Relaxed structures: AsOF

Hydrostatic pressure was applied to AsOF. The atoms and the lattice relaxed at each pressure.

AsOF (Cc), at 2 GPa, relaxed in HSE06+D3 (VASP):
{"group": "Cc", "cell": {"a": 4.451, "b": 9.194, "c": 4.495, "beta": 93.6}, "sites": [["As", "4a", 0.4992, 0.3812, 0.5006], ["F", "4a", 0.0972, 0.3817, 0.4626], ["O", "4a", 0.0298, 0.0655, 0.3794]]}

AsOF (Cc), at 2 GPa, relaxed in rVV10 (our DFT code):
{"group": "Cc", "cell": {"a": 4.409, "b": 9.079, "c": 4.478, "beta": 93.75}, "sites": [["As", "4a", 0.0062, 0.1236, 0.9998], ["F", "4a", 0.0851, 0.3777, 0.4526], ["O", "4a", 0.0348, 0.0705, 0.3902]]}

AsOF (Cc), at 2 GPa, relaxed in r2SCAN+D3(BJ) (our DFT code):
{"group": "Cc", "cell": {"a": 4.438, "b": 8.822, "c": 4.499, "beta": 94.3}, "sites": [["As", "4a", 0.4956, 0.3767, 0.5007], ["F", "4a", 0.0933, 0.387, 0.4625], ["O", "4a", 0.0372, 0.0687, 0.3794]]}

AsOF (Cc), at 4 GPa, relaxed in HSE06+D3 (VASP):
{"group": "Cc", "cell": {"a": 4.354, "b": 8.848, "c": 4.428, "beta": 93.76}, "sites": [["As", "4a", 0.0007, 0.1233, 0.9985], ["F", "4a", 0.0888, 0.3848, 0.4609], ["O", "4a", 0.0367, 0.0691, 0.3833]]}

AsOF (Cc), at 4 GPa, relaxed in rVV10 (our DFT code):
{"group": "Cc", "cell": {"a": 4.339, "b": 8.801, "c": 4.418, "beta": 93.7}, "sites": [["As", "4a", 0.0075, 0.1274, 0.9978], ["F", "4a", 0.0785, 0.382, 0.4513], ["O", "4a", 0.0402, 0.0735, 0.3936]]}

AsOF (Cc), at 4 GPa, relaxed in r2SCAN+D3(BJ) (our DFT code):
{"group": "Cc", "cell": {"a": 4.357, "b": 8.554, "c": 4.442, "beta": 94.44}, "sites": [["As", "4a", 0.4968, 0.373, 0.4989], ["F", "4a", 0.0869, 0.39, 0.461], ["O", "4a", 0.0425, 0.0717, 0.3826]]}

AsOF (Cc), at 8 GPa, relaxed in HSE06+D3 (VASP):
{"group": "Cc", "cell": {"a": 4.232, "b": 8.458, "c": 4.324, "beta": 93.82}, "sites": [["As", "4a", 0.0035, 0.1291, 0.9952], ["F", "4a", 0.079, 0.389, 0.4579], ["O", "4a", 0.0436, 0.0737, 0.3896]]}

AsOF (Cc), at 8 GPa, relaxed in rVV10 (our DFT code):
{"group": "Cc", "cell": {"a": 4.243, "b": 8.452, "c": 4.326, "beta": 93.42}, "sites": [["As", "4a", 0.01, 0.1327, 0.9945], ["F", "4a", 0.0706, 0.3879, 0.4493], ["O", "4a", 0.0456, 0.0776, 0.3988]]}

AsOF (Cc), at 8 GPa, relaxed in r2SCAN+D3(BJ) (our DFT code):
{"group": "Cc", "cell": {"a": 4.251, "b": 8.238, "c": 4.348, "beta": 94.49}, "sites": [["As", "4a", 0.4991, 0.3681, 0.4962], ["F", "4a", 0.0792, 0.3939, 0.4582], ["O", "4a", 0.0478, 0.0758, 0.3882]]}
